Monoclinic Os3NiSb3As5 from first principles

Os3NiSb3As5 was built from Fe3NiSb8 (P2/m) by replacing 62.5% of the Sb by As in an ordered pattern, then replacing Fe by Os.

How was it computed?
The DFT code relaxed the cell in PBE, with the DFT code's soft PAW datasets, plane waves to 420 eV, Gaussian smearing of 0.1 eV. A copy was also relaxed with the machine-learned potential PET-OMat-S.

Computing times, on virtual CPUs of a shared Intel Xeon (Granite Rapids) server
Method | k-points | One run
PBE | 6×11×3 | 86 s on 8 CPUs
r2SCAN | 6×11×3 | 5.3 min on 2 CPUs
PET-OMat-S | n/a | under 1 s on 1 CPU
One run is the wall time to compute the 12-atom cell from scratch, at fixed geometry with those k-points, plus any analysis of its bands, orbitals and charges, which differs between methods.

The density of states is a broadened average over interpolated bands, and can be 20% or more from the value at the Fermi level itself. The orbitals' densities at the program's own Fermi level add up to more than the PBE density of states. Two such values in three are over 10% too low, and some by half. The properties listed below are for a state with no moment on Ni. A review of the runs doubts the density of states, as the average over energy may be far from the value at the Fermi level itself, and can even change the other way.

Where are the atoms?
The crystal is monoclinic (Pm). Its primitive cell in extended XYZ format, in Å:
12
Lattice="5.6203 0 -0.0289 0 3.1707 0 -0.1067 0 12.8125" pbc="T T T"
Os 2.888 1.585 9.577
Os 2.669 1.585 3.282
Os 0.013 0 0.015
Ni 5.455 0 6.317
As 3.743 1.585 11.947
As 3.795 1.585 5.494
As 1.797 1.585 0.88
As 0.953 0 4.162
As 4.559 0 8.623
Sb 1.736 1.585 7.2
Sb 0.928 0 10.447
Sb 4.6 0 2.353

What is known of its stability?
At 0 K, PET-OMat-S finds no imaginary vibration in a supercell of 24 atoms.

What does the calculation predict?
Formation energy (eV/atom): PBE gives −0.085, PET-OMat-S gives −0.102
Volume per atom (Å³): PBE gives 19.03, PET-OMat-S gives 18.95
Bulk modulus (GPa): PET-OMat-S gives 130
Density of states within 0.4 eV of E_F (states/eV per atom): PBE gives 0.28

It has no band gap in PBE.